Relaxed structures: RuCuAl2

One point defect at a time was put into RuCuAl2: Cu-on-Al antisite (next to 6 Cu and 2 Ru); Ru vacancy (next to 8 Al, 3 Cu and 3 Ru); Ru vacancy (next to 8 Al, 1 Cu and 5 Ru). The perfect cell has 24 atoms. Its lattice was held, and the atoms relaxed.

A neutral Cu-on-Al antisite (next to 6 Cu and 2 Ru) in RuCuAl2 (Amm2), 24-atom cell, relaxed in PBEsol (VASP):
24
Lattice="0 5.9532 0 6.0547 0 0 -3.0273 2.9766 -8.7107" pbc="T T T"
Cu -1.582 5.952 -8.702
Cu 1.582 5.952 -8.702
Al 3.027 4.435 -7.212
Al 0 4.472 -7.211
Al 0 7.427 -7.233
Al 3.027 7.479 -7.206
Ru -1.521 5.957 -5.88
Ru 1.521 5.957 -5.88
Ru -1.503 2.979 -5.796
Ru 1.503 2.979 -5.796
Al 0 4.547 -4.4
Al 3.027 4.522 -4.383
Al 0 7.372 -4.393
Al 3.027 7.394 -4.409
Cu 1.506 2.999 -2.941
Cu 4.549 2.999 -2.941
Ru 1.53 5.972 -2.828
Ru 4.524 5.972 -2.828
Al 0 1.459 -1.458
Al 3.027 1.529 -1.455
Al 0 4.499 -1.464
Cu 3.027 4.329 -1.384
Cu 1.574 5.941 -0.012
Cu 4.481 5.941 -0.012

A neutral Ru vacancy (next to 8 Al, 3 Cu and 3 Ru) in RuCuAl2 (Amm2), 24-atom cell, relaxed in PBEsol (VASP):
23
Lattice="0 5.9532 0 6.0547 0 0 -3.0273 2.9766 -8.7107" pbc="T T T"
Cu -1.514 2.977 -8.654
Al 0 4.451 -7.201
Al 3.027 4.451 -7.201
Al 0 7.456 -7.201
Al 3.027 7.456 -7.201
Ru -1.514 5.953 -5.865
Ru 1.514 5.953 -5.88
Ru -1.514 2.977 -5.784
Ru 1.514 2.977 -5.749
Al 0.007 4.531 -4.389
Al 3.02 4.531 -4.389
Al 0.007 7.376 -4.389
Al 3.02 7.376 -4.389
Cu 1.514 2.977 -2.932
Cu 4.541 2.977 -2.899
Ru 4.541 5.953 -2.836
Al 0.053 1.439 -1.485
Al 2.975 1.439 -1.485
Al 0.053 4.514 -1.485
Al 2.975 4.514 -1.485
Cu 4.541 2.977 -0.06
Cu 1.514 2.977 -0.016
Cu 4.541 5.953 -0.01

A neutral Ru vacancy (next to 8 Al, 1 Cu and 5 Ru) in RuCuAl2 (Amm2), 24-atom cell, relaxed in PBEsol (VASP):
23
Lattice="0 5.9532 0 6.0547 0 0 -3.0273 2.9766 -8.7107" pbc="T T T"
Cu -1.514 2.977 -8.67
Cu 1.514 2.977 -8.685
Cu -1.514 5.953 -8.65
Al 0.029 4.49 -7.194
Al 2.999 4.49 -7.194
Al 0.029 7.417 -7.194
Al 2.999 7.417 -7.194
Ru -1.514 5.953 -5.853
Ru -1.514 2.977 -5.803
Ru 1.514 2.977 -5.807
Al 0.015 4.531 -4.414
Al 3.012 4.531 -4.414
Al 0.015 7.376 -4.414
Al 3.012 7.376 -4.414
Cu 1.514 2.977 -2.984
Cu 4.541 2.977 -2.933
Ru 1.514 5.953 -2.851
Ru 4.541 5.953 -2.836
Al 0.015 1.491 -1.453
Al 3.012 1.491 -1.453
Al 0.015 4.462 -1.453
Al 3.012 4.462 -1.453
Cu 4.541 2.977 -0.045
